Relaxed structures: GaAl2BN4

In GaAl2BN4, every B atom was replaced by P or As. Each began in the structure of GaAl2BN4, and the atoms and the lattice relaxed within its symmetry.

GaAl2BN4 (I-42m), relaxed in AM05 (SIESTA):
{"group": "I-42m", "cell": {"a": 4.251, "c": 8.341}, "sites": [["Al", "4d", 0, 0.5, 0.25], ["B", "2a", 0, 0, 0], ["Ga", "2b", 0, 0, 0.5], ["N", "8i", 0.2139, 0.2139, 0.1168]]}

GaAl2AsN4 (I-42m), unstable to distortion according to a learned potential, relaxed in AM05 (SIESTA):
{"group": "I-42m", "cell": {"a": 4.585, "c": 9.138}, "sites": [["Al", "4d", 0, 0.5, 0.25], ["As", "2a", 0, 0, 0], ["Ga", "2b", 0, 0, 0.5], ["N", "8i", 0.2291, 0.2291, 0.639]]}
